Relaxed structures: BeZnSe2

One point defect at a time was put into BeZnSe2: Zn-on-Be antisite; Se vacancy (site 2 of 2). The perfect cell has 32 atoms. Its lattice was held, and the atoms relaxed.

BeZnSe2 (Pmc21), relaxed in GAM (VASP):
{"group": "Pmc2_1", "cell": {"a": 3.898, "b": 6.797, "c": 6.44}, "sites": [["Be", "2b", 0.5, 0.3408, 0.4965], ["Se", "2a", 0, 0.1845, 0.3896], ["Se", "2b", 0.5, 0.3534, 0.8533], ["Zn", "2a", 0, 0.1714, 0.9995]]}

A neutral Zn-on-Be antisite in BeZnSe2 (Pmc21), 32-atom cell, relaxed in HSE06 (our DFT code):
32
Lattice="0 6.6596 6.2959 0 -6.6596 6.2959 7.611 0 6.2959" pbc="T T T"
Se 1.903 -2.335 4.037
Be 1.903 -2.252 6.272
Zn 3.828 1.133 6.343
Be 1.903 4.438 6.356
Se 0.005 -1.235 6.992
Se 3.801 -1.235 6.992
Se 1.903 -4.309 7.058
Se 1.903 2.37 7.199
Se 5.722 2.366 7.236
Zn 7.571 -1.175 9.446
Zn 3.827 -1.117 9.438
Be 1.903 2.279 9.447
Zn 3.846 5.484 9.446
Zn 1.903 -4.413 9.479
Be 5.738 -4.401 9.472
Be 5.679 2.258 9.472
Se 0.013 1.24 10.109
Se 3.793 1.24 10.109
Se 3.955 -5.522 10.2
Se 7.461 1.138 10.2
Se 5.685 -2.381 10.382
Se 1.903 -2.193 10.436
Se 5.732 4.279 10.382
Zn 7.583 -5.53 12.554
Be 5.709 -2.268 12.62
Zn 3.834 1.129 12.554
Zn 7.589 1.133 12.639
Be 5.708 4.392 12.62
Se 3.824 -1.212 13.3
Se 7.592 5.448 13.3
Se 5.694 2.366 13.532
Zn 7.589 -1.117 15.734

A neutral Zn-on-Be antisite in BeZnSe2 (Pmc21), 32-atom cell, relaxed in PBEsol (our DFT code):
32
Lattice="0 6.5962 6.2505 0 -6.5962 6.2505 7.5557 0 6.2505" pbc="T T T"
Se 1.889 -2.306 4.005
Be 1.889 -2.224 6.23
Zn 3.799 1.121 6.295
Be 1.889 4.398 6.31
Se 0.004 -1.218 6.948
Se 3.774 -1.218 6.948
Se 1.889 -4.277 7.01
Se 1.889 2.337 7.144
Se 5.681 2.335 7.178
Zn 1.889 -4.372 9.409
Be 5.691 -4.363 9.402
Zn 7.518 -1.161 9.375
Zn 3.8 -1.105 9.367
Be 5.642 2.233 9.402
Be 1.889 2.251 9.38
Zn 3.815 5.435 9.375
Se 0.01 1.222 10.044
Se 3.768 1.222 10.044
Se 3.916 -5.471 10.131
Se 7.418 1.125 10.131
Se 5.644 -2.349 10.302
Se 5.69 4.247 10.302
Se 1.889 -2.17 10.353
Zn 7.528 -5.48 12.463
Be 5.667 -2.24 12.529
Zn 3.805 1.116 12.463
Zn 7.535 1.121 12.545
Be 5.666 4.356 12.529
Se 3.795 -1.195 13.209
Se 7.538 5.401 13.209
Se 5.652 2.335 13.428
Zn 7.534 -1.105 15.618

A neutral Zn-on-Be antisite in BeZnSe2 (Pmc21), 32-atom cell, relaxed in r2SCAN (our DFT code):
32
Lattice="0 6.6395 6.2898 0 -6.6395 6.2898 7.6046 0 6.2898" pbc="T T T"
Se 1.901 -2.318 4.029
Be 1.901 -2.242 6.269
Zn 3.823 1.127 6.333
Be 1.901 4.425 6.345
Se 0.004 -1.223 6.996
Se 3.798 -1.223 6.996
Se 1.901 -4.308 7.055
Se 1.901 2.35 7.186
Se 5.717 2.346 7.22
Zn 7.568 -1.166 9.436
Zn 3.823 -1.112 9.429
Be 1.901 2.267 9.438
Zn 3.839 5.473 9.436
Zn 1.901 -4.401 9.467
Be 5.729 -4.391 9.461
Be 5.678 2.249 9.461
Se 0.01 1.228 10.111
Se 3.792 1.228 10.111
Se 3.939 -5.506 10.195
Se 7.468 1.133 10.195
Se 5.682 -2.36 10.363
Se 1.901 -2.186 10.413
Se 5.725 4.279 10.363
Zn 7.578 -5.516 12.544
Zn 3.829 1.124 12.544
Be 5.704 -2.257 12.607
Zn 7.584 1.127 12.623
Be 5.703 4.382 12.607
Se 3.819 -1.201 13.295
Se 7.588 5.439 13.295
Se 5.69 2.346 13.51
Zn 7.584 -1.112 15.719

A neutral Zn-on-Be antisite in BeZnSe2 (Pmc21), 32-atom cell, relaxed in GAM (VASP):
32
Lattice="0 6.7969 6.4401 0 -6.7969 6.4401 7.7962 0 6.4401" pbc="T T T"
Se 1.949 -2.379 4.128
Be 1.949 -2.3 6.413
Zn 3.923 1.156 6.484
Be 1.949 4.524 6.5
Se 1.949 -4.399 7.22
Se 0.004 -1.265 7.156
Se 3.894 -1.265 7.156
Se 1.949 2.411 7.363
Se 5.86 2.408 7.398
Zn 1.949 -4.498 9.694
Be 5.877 -4.489 9.688
Zn 7.755 -1.198 9.665
Zn 3.914 -1.141 9.659
Be 1.949 2.328 9.662
Be 5.818 2.308 9.688
Zn 3.939 5.599 9.665
Se 0.01 1.27 10.344
Se 3.888 1.27 10.344
Se 4.048 -5.629 10.431
Se 7.646 1.168 10.431
Se 5.825 -2.424 10.615
Se 5.869 4.373 10.615
Se 1.949 -2.236 10.675
Zn 7.773 -5.64 12.846
Zn 3.921 1.157 12.846
Be 5.848 -2.32 12.908
Zn 7.772 1.156 12.924
Be 5.847 4.477 12.908
Se 3.916 -1.242 13.605
Se 7.778 5.554 13.605
Se 5.835 2.408 13.838
Zn 7.781 -1.141 16.1

A neutral Se vacancy (site 2 of 2) in BeZnSe2 (Pmc21), 32-atom cell, relaxed in HSE06 (our DFT code):
31
Lattice="0 6.6596 6.2959 0 -6.6596 6.2959 7.611 0 6.2959" pbc="T T T"
Be 1.903 2.179 3.639
Se 1.903 -2.375 4.013
Be 1.903 -1.918 6.124
Zn 3.928 1.151 6.344
Zn 0.633 -5.356 6.407
Be 1.903 4.374 6.354
Se 0.003 5.438 6.941
Se 0.005 -1.252 6.989
Se 3.8 -1.252 6.989
Se 1.903 2.301 7.172
Se 5.922 2.301 7.178
Be 5.717 -4.393 9.417
Zn 7.6 -1.186 9.363
Be 1.903 2.185 9.412
Be 5.699 2.267 9.417
Zn 3.816 5.473 9.363
Zn 3.814 -1.115 9.473
Se 3.824 -5.484 10.148
Se 0.007 1.231 10.144
Se 3.799 1.231 10.144
Se 7.592 1.176 10.148
Se 5.707 -2.373 10.344
Se 5.709 4.287 10.344
Se 1.903 -2.369 10.362
Be 5.7 -2.314 12.598
Zn 7.489 1.151 12.64
Be 5.716 4.345 12.598
Zn 3.172 1.303 12.703
Se 3.802 -1.221 13.236
Se 5.494 2.301 13.474
Zn 7.603 -1.115 15.769

A neutral Se vacancy (site 2 of 2) in BeZnSe2 (Pmc21), 32-atom cell, relaxed in PBEsol (our DFT code):
31
Lattice="0 6.5962 6.2505 0 -6.5962 6.2505 7.5557 0 6.2505" pbc="T T T"
Se 1.889 -2.355 3.981
Be 1.889 -1.992 6.113
Zn 3.889 1.129 6.286
Be 1.889 4.34 6.299
Zn 0.63 -5.275 6.373
Se 0.014 5.421 6.891
Se 0.003 -1.244 6.95
Se 3.774 -1.244 6.95
Se 1.889 2.273 7.112
Se 5.873 2.268 7.12
Zn 7.547 -1.177 9.296
Be 1.889 2.165 9.34
Zn 3.786 5.419 9.296
Be 5.681 -4.36 9.354
Zn 3.786 -1.099 9.402
Be 5.653 2.236 9.354
Be 1.889 -4.442 9.796
Se 3.802 -5.442 10.071
Se 0.013 1.217 10.099
Se 3.764 1.217 10.099
Se 7.531 1.154 10.071
Se 1.889 -2.339 10.272
Se 5.665 -2.342 10.268
Se 5.668 4.255 10.268
Be 5.653 -2.277 12.513
Zn 7.445 1.129 12.536
Be 5.681 4.319 12.513
Zn 3.148 1.321 12.623
Se 3.764 -1.175 13.142
Se 5.461 2.268 13.371
Zn 7.548 -1.099 15.653

A neutral Se vacancy (site 2 of 2) in BeZnSe2 (Pmc21), 32-atom cell, relaxed in r2SCAN (our DFT code):
31
Lattice="0 6.6395 6.2898 0 -6.6395 6.2898 7.6046 0 6.2898" pbc="T T T"
Be 1.901 2.172 3.628
Se 1.901 -2.356 4.007
Be 1.901 -1.89 6.118
Zn 3.928 1.148 6.335
Be 1.901 4.361 6.347
Zn 0.651 -5.355 6.402
Se 0.004 5.428 6.944
Se 0.004 -1.238 6.993
Se 3.798 -1.238 6.993
Se 1.901 2.281 7.16
Se 5.923 2.279 7.162
Be 5.713 -4.384 9.405
Zn 7.595 -1.18 9.355
Be 1.901 2.172 9.403
Be 5.694 2.256 9.405
Zn 3.812 5.459 9.355
Zn 3.81 -1.107 9.462
Se 3.82 -5.475 10.145
Se 0.008 1.22 10.148
Se 3.794 1.22 10.148
Se 7.587 1.165 10.145
Se 1.901 -2.352 10.339
Se 5.703 -2.354 10.325
Se 5.704 4.285 10.325
Be 5.697 -2.306 12.585
Zn 7.479 1.148 12.625
Be 5.71 4.334 12.585
Zn 3.151 1.285 12.691
Se 3.798 -1.212 13.233
Se 5.484 2.279 13.452
Zn 7.597 -1.107 15.752

A neutral Se vacancy (site 2 of 2) in BeZnSe2 (Pmc21), 32-atom cell, relaxed in GAM (VASP):
31
Lattice="0 6.7969 6.4401 0 -6.7969 6.4401 7.7962 0 6.4401" pbc="T T T"
Be 1.949 2.238 3.776
Se 1.949 -2.41 4.112
Be 1.949 -1.878 6.237
Zn 0.663 -5.497 6.544
Zn 4.033 1.18 6.491
Be 1.949 4.445 6.517
Se 0.012 -1.282 7.142
Se 3.886 -1.282 7.142
Se 1.949 2.338 7.338
Se 6.061 2.351 7.346
Be 5.856 -4.469 9.624
Zn 7.787 -1.213 9.579
Be 1.949 2.223 9.618
Be 5.838 2.327 9.624
Zn 3.908 5.584 9.579
Zn 3.906 -1.141 9.693
Se 0.004 1.26 10.349
Se 3.894 1.26 10.349
Se 3.907 -5.578 10.379
Se 7.787 1.219 10.379
Se 1.949 -2.413 10.616
Se 5.847 -2.413 10.581
Se 5.848 4.384 10.581
Be 5.841 -2.375 12.885
Zn 7.661 1.18 12.931
Be 5.854 4.422 12.885
Zn 3.235 1.3 12.984
Se 3.9 -1.286 13.556
Se 7.794 5.511 13.556
Se 5.633 2.351 13.786
Zn 7.789 -1.141 16.133
